Relaxed structures: SnSi2Ge3

One point defect at a time was put into SnSi2Ge3: Sn-on-Ge antisite (site 2 of 6); Si-on-Ge antisite (site 4 of 6); Ge-on-Sn antisite (site 1 of 2). The perfect cell has 48 atoms. Its lattice was held, and the atoms relaxed.

SnSi2Ge3 (P3m1), relaxed in r2SCAN:
{"group": "P3m1", "cell": {"a": 4.041, "c": 20.111}, "sites": [["Ge", "1a", 0, 0, 0.3373], ["Ge", "1a", 0, 0, 0.8261], ["Ge", "1c", "2/3", "1/3", 0.5213], ["Ge", "1c", "2/3", "1/3", 0.6422], ["Ge", "1c", "2/3", "1/3", 0.8664], ["Ge", "1c", "2/3", "1/3", 0.9897], ["Si", "1a", 0, 0, 0.0274], ["Si", "1a", 0, 0, 0.1455], ["Si", "1c", "2/3", "1/3", 0.1814], ["Si", "1c", "2/3", "1/3", 0.2995], ["Sn", "1a", 0, 0, 0.4691], ["Sn", "1a", 0, 0, 0.6943]]}

SnSi2Ge3 (P3m1), relaxed in PBEsol:
{"group": "P3m1", "cell": {"a": 4.026, "c": 20.116}, "sites": [["Ge", "1a", 0, 0, 0.3366], ["Ge", "1a", 0, 0, 0.8265], ["Ge", "1c", "2/3", "1/3", 0.5211], ["Ge", "1c", "2/3", "1/3", 0.642], ["Ge", "1c", "2/3", "1/3", 0.8669], ["Ge", "1c", "2/3", "1/3", 0.9902], ["Si", "1a", 0, 0, 0.0278], ["Si", "1a", 0, 0, 0.1458], ["Si", "1c", "2/3", "1/3", 0.1811], ["Si", "1c", "2/3", "1/3", 0.299], ["Sn", "1a", 0, 0, 0.4683], ["Sn", "1a", 0, 0, 0.6948]]}

A neutral Sn-on-Ge antisite (site 2 of 6) in SnSi2Ge3 (P3m1), 48-atom cell, relaxed in r2SCAN:
{"group": "P3m1", "cell": {"a": 8.083, "c": 20.111}, "sites": [["Ge", "1a", 0, 0, 0.6622], ["Ge", "1b", "1/3", "2/3", 0.0096], ["Ge", "1b", "1/3", "2/3", 0.133], ["Ge", "1b", "1/3", "2/3", 0.3573], ["Ge", "1b", "1/3", "2/3", 0.4784], ["Ge", "3d", 0.0003, 0.5002, 0.6634], ["Ge", "3d", 0.3352, 0.1676, 0.0088], ["Ge", "3d", 0.3359, 0.1679, 0.4803], ["Ge", "3d", 0.3381, 0.1691, 0.3599], ["Ge", "3d", 0.345, 0.1725, 0.1313], ["Ge", "3d", 0.5006, 0.0012, 0.1733], ["Si", "1a", 0, 0, 0.8543], ["Si", "1a", 0, 0, 0.9725], ["Si", "1b", "1/3", "2/3", 0.7007], ["Si", "1b", "1/3", "2/3", 0.8182], ["Si", "3d", 0.0003, 0.5002, 0.8535], ["Si", "3d", 0.0005, 0.5003, 0.9713], ["Si", "3d", 0.3326, 0.1663, 0.7003], ["Si", "3d", 0.3328, 0.1664, 0.8183], ["Sn", "1a", 0, 0, 0.1762], ["Sn", "1a", 0, 0, 0.3139], ["Sn", "1a", 0, 0, 0.5304], ["Sn", "3d", 0.0016, 0.5008, 0.5321], ["Sn", "3d", 0.5003, 0.0005, 0.3054]]}

A neutral Sn-on-Ge antisite (site 2 of 6) in SnSi2Ge3 (P3m1), 48-atom cell, relaxed in PBEsol:
{"group": "P3m1", "cell": {"a": 8.051, "c": 20.116}, "sites": [["Ge", "1a", 0, 0, 0.6626], ["Ge", "1b", "1/3", "2/3", 0.009], ["Ge", "1b", "1/3", "2/3", 0.1324], ["Ge", "1b", "1/3", "2/3", 0.3574], ["Ge", "1b", "1/3", "2/3", 0.4786], ["Ge", "3d", 0.0003, 0.5001, 0.6642], ["Ge", "3d", 0.3351, 0.1675, 0.0081], ["Ge", "3d", 0.3365, 0.1683, 0.4806], ["Ge", "3d", 0.339, 0.1695, 0.3601], ["Ge", "3d", 0.3447, 0.1723, 0.1306], ["Ge", "3d", 0.5006, 0.0011, 0.1728], ["Si", "1a", 0, 0, 0.8541], ["Si", "1a", 0, 0, 0.9721], ["Si", "1b", "1/3", "2/3", 0.7013], ["Si", "1b", "1/3", "2/3", 0.8186], ["Si", "3d", 0.0002, 0.5001, 0.8531], ["Si", "3d", 0.0006, 0.5003, 0.9708], ["Si", "3d", 0.3324, 0.1662, 0.7008], ["Si", "3d", 0.3327, 0.1664, 0.8186], ["Sn", "1a", 0, 0, 0.1765], ["Sn", "1a", 0, 0, 0.314], ["Sn", "1a", 0, 0, 0.5309], ["Sn", "3d", 0.0019, 0.501, 0.5331], ["Sn", "3d", 0.5002, 0.0004, 0.3047]]}

A neutral Si-on-Ge antisite (site 4 of 6) in SnSi2Ge3 (P3m1), 48-atom cell, relaxed in r2SCAN:
{"group": "P3m1", "cell": {"a": 8.083, "c": 20.111}, "sites": [["Ge", "1a", 0, 0, 0.0104], ["Ge", "1a", 0, 0, 0.1336], ["Ge", "1a", 0, 0, 0.4765], ["Ge", "1c", "2/3", "1/3", 0.1742], ["Ge", "1c", "2/3", "1/3", 0.6625], ["Ge", "3d", 0, 0.5, 0.134], ["Ge", "3d", 0.0001, 0.5, 0.0106], ["Ge", "3d", 0.0002, 0.5001, 0.4787], ["Ge", "3d", 0.0005, 0.5003, 0.3578], ["Ge", "3d", 0.1664, 0.3327, 0.6625], ["Ge", "3d", 0.1664, 0.3328, 0.1743], ["Si", "1a", 0, 0, 0.3577], ["Si", "1a", 0, 0, 0.7006], ["Si", "1a", 0, 0, 0.8186], ["Si", "1c", "2/3", "1/3", 0.8546], ["Si", "1c", "2/3", "1/3", 0.9729], ["Si", "3d", 0.1666, 0.3333, 0.8545], ["Si", "3d", 0.1667, 0.3334, 0.9727], ["Si", "3d", 0.5002, 0.0004, 0.8185], ["Si", "3d", 0.5003, 0.0005, 0.7002], ["Sn", "1c", "2/3", "1/3", 0.306], ["Sn", "1c", "2/3", "1/3", 0.5307], ["Sn", "3d", 0.1649, 0.3297, 0.3064], ["Sn", "3d", 0.166, 0.332, 0.5305]]}

A neutral Si-on-Ge antisite (site 4 of 6) in SnSi2Ge3 (P3m1), 48-atom cell, relaxed in PBEsol:
{"group": "P3m1", "cell": {"a": 8.051, "c": 20.116}, "sites": [["Ge", "1a", 0, 0, 0.1739], ["Ge", "1a", 0, 0, 0.663], ["Ge", "1b", "1/3", "2/3", 0.0099], ["Ge", "1b", "1/3", "2/3", 0.1331], ["Ge", "1b", "1/3", "2/3", 0.4764], ["Ge", "3d", 0.0005, 0.5003, 0.1741], ["Ge", "3d", 0.0007, 0.5003, 0.663], ["Ge", "3d", 0.3334, 0.1667, 0.1335], ["Ge", "3d", 0.3334, 0.1667, 0.0102], ["Ge", "3d", 0.3336, 0.1668, 0.4789], ["Ge", "3d", 0.3339, 0.1669, 0.3579], ["Si", "1a", 0, 0, 0.8544], ["Si", "1a", 0, 0, 0.9725], ["Si", "1b", "1/3", "2/3", 0.3576], ["Si", "1b", "1/3", "2/3", 0.7011], ["Si", "1b", "1/3", "2/3", 0.8189], ["Si", "3d", 0.3329, 0.1665, 0.7006], ["Si", "3d", 0.333, 0.1665, 0.8187], ["Si", "3d", 0.5, 0.0001, 0.8542], ["Si", "3d", 0.5001, 0.0002, 0.9723], ["Sn", "1a", 0, 0, 0.3056], ["Sn", "1a", 0, 0, 0.5314], ["Sn", "3d", 0.0016, 0.5008, 0.5312], ["Sn", "3d", 0.0037, 0.5019, 0.306]]}

A neutral Ge-on-Sn antisite (site 1 of 2) in SnSi2Ge3 (P3m1), 48-atom cell, relaxed in r2SCAN:
{"group": "P3m1", "cell": {"a": 8.083, "c": 20.111}, "sites": [["Ge", "1a", 0, 0, 0.1811], ["Ge", "1a", 0, 0, 0.3074], ["Ge", "1a", 0, 0, 0.6637], ["Ge", "1b", "1/3", "2/3", 0.0104], ["Ge", "1b", "1/3", "2/3", 0.1335], ["Ge", "1b", "1/3", "2/3", 0.3582], ["Ge", "1b", "1/3", "2/3", 0.4788], ["Ge", "3d", 0.0006, 0.5003, 0.1742], ["Ge", "3d", 0.32, 0.16, 0.3544], ["Ge", "3d", 0.3296, 0.1648, 0.4763], ["Ge", "3d", 0.3308, 0.1654, 0.1358], ["Ge", "3d", 0.3316, 0.1658, 0.0119], ["Ge", "3d", 0.5004, 0.0008, 0.6616], ["Si", "1a", 0, 0, 0.8541], ["Si", "1a", 0, 0, 0.9726], ["Si", "1b", "1/3", "2/3", 0.6998], ["Si", "1b", "1/3", "2/3", 0.8188], ["Si", "3d", 0.3348, 0.1674, 0.8186], ["Si", "3d", 0.3351, 0.1676, 0.7003], ["Si", "3d", 0.5003, 0.0006, 0.9737], ["Si", "3d", 0.5004, 0.0008, 0.8552], ["Sn", "1a", 0, 0, 0.5318], ["Sn", "3d", 0.0009, 0.5004, 0.3056], ["Sn", "3d", 0.5012, 0.0024, 0.529]]}

A neutral Ge-on-Sn antisite (site 1 of 2) in SnSi2Ge3 (P3m1), 48-atom cell, relaxed in PBEsol:
{"group": "P3m1", "cell": {"a": 8.051, "c": 20.116}, "sites": [["Ge", "1a", 0, 0, 0.1811], ["Ge", "1a", 0, 0, 0.3071], ["Ge", "1a", 0, 0, 0.6642], ["Ge", "1b", "1/3", "2/3", 0.01], ["Ge", "1b", "1/3", "2/3", 0.1331], ["Ge", "1b", "1/3", "2/3", 0.3585], ["Ge", "1b", "1/3", "2/3", 0.4792], ["Ge", "3d", 0.0005, 0.5003, 0.1738], ["Ge", "3d", 0.3202, 0.1601, 0.3544], ["Ge", "3d", 0.3294, 0.1647, 0.4764], ["Ge", "3d", 0.3304, 0.1652, 0.1353], ["Ge", "3d", 0.3315, 0.1657, 0.0115], ["Ge", "3d", 0.5003, 0.0006, 0.6621], ["Si", "1a", 0, 0, 0.8538], ["Si", "1a", 0, 0, 0.9721], ["Si", "1b", "1/3", "2/3", 0.7002], ["Si", "1b", "1/3", "2/3", 0.8189], ["Si", "3d", 0.3344, 0.1672, 0.8189], ["Si", "3d", 0.3347, 0.1674, 0.7007], ["Si", "3d", 0.5002, 0.0005, 0.855], ["Si", "3d", 0.5003, 0.0007, 0.9734], ["Sn", "1a", 0, 0, 0.5326], ["Sn", "3d", 0.001, 0.5005, 0.3052], ["Sn", "3d", 0.5014, 0.0027, 0.5297]]}
